Relaxed structures: Zr

Films of Zr with (001) faces were cut to different thicknesses. Each has the bulk's composition, and bare surfaces. The in-plane lattice was held at the bulk's, and all atoms relaxed.

The (001) surface of Zr (Fm-3m), 4.5 Å film, relaxed in r2SCAN (VASP):
2
Lattice="3.2072 0 0 0 3.2072 0 0 0 15.2325" pbc="T T F"
Zr 1.604 1.604 6.618
Zr 0 0 8.615

The (001) surface of Zr (Fm-3m), 4.5 Å film, relaxed in PBEsol (VASP):
2
Lattice="3.1572 0 0 0 3.1572 0 0 0 15.2325" pbc="T T F"
Zr 1.579 1.579 6.619
Zr 0 0 8.614

The (001) surface of Zr (Fm-3m), 6.7 Å film, relaxed in r2SCAN (VASP):
3
Lattice="3.2072 0 0 0 3.2072 0 0 0 17.4649" pbc="T T F"
Zr 1.604 1.604 6.63
Zr 0 0 8.732
Zr 1.604 1.604 10.835

The (001) surface of Zr (Fm-3m), 6.7 Å film, relaxed in PBEsol (VASP):
3
Lattice="3.1572 0 0 0 3.1572 0 0 0 17.4649" pbc="T T F"
Zr 1.579 1.579 6.643
Zr 0 0 8.732
Zr 1.579 1.579 10.822

The (001) surface of Zr (Fm-3m), 8.9 Å film, relaxed in r2SCAN (VASP):
4
Lattice="3.2072 0 0 0 3.2072 0 0 0 19.6974" pbc="T T F"
Zr 1.604 1.604 6.546
Zr 0 0 8.641
Zr 1.604 1.604 11.056
Zr 0 0 13.151

The (001) surface of Zr (Fm-3m), 8.9 Å film, relaxed in PBEsol (VASP):
4
Lattice="3.1572 0 0 0 3.1572 0 0 0 19.6974" pbc="T T F"
Zr 1.579 1.579 6.579
Zr 0 0 8.667
Zr 1.579 1.579 11.03
Zr 0 0 13.119

The (001) surface of Zr (Fm-3m), 11.2 Å film, relaxed in r2SCAN (VASP):
5
Lattice="3.2072 0 0 0 3.2072 0 0 0 21.9298" pbc="T T F"
Zr 1.604 1.604 6.559
Zr 0 0 8.643
Zr 1.604 1.604 10.965
Zr 0 0 13.287
Zr 1.604 1.604 15.371

The (001) surface of Zr (Fm-3m), 11.2 Å film, relaxed in PBEsol (VASP):
5
Lattice="3.1572 0 0 0 3.1572 0 0 0 21.9298" pbc="T T F"
Zr 1.579 1.579 6.619
Zr 0 0 8.696
Zr 1.579 1.579 10.965
Zr 0 0 13.234
Zr 1.579 1.579 15.311
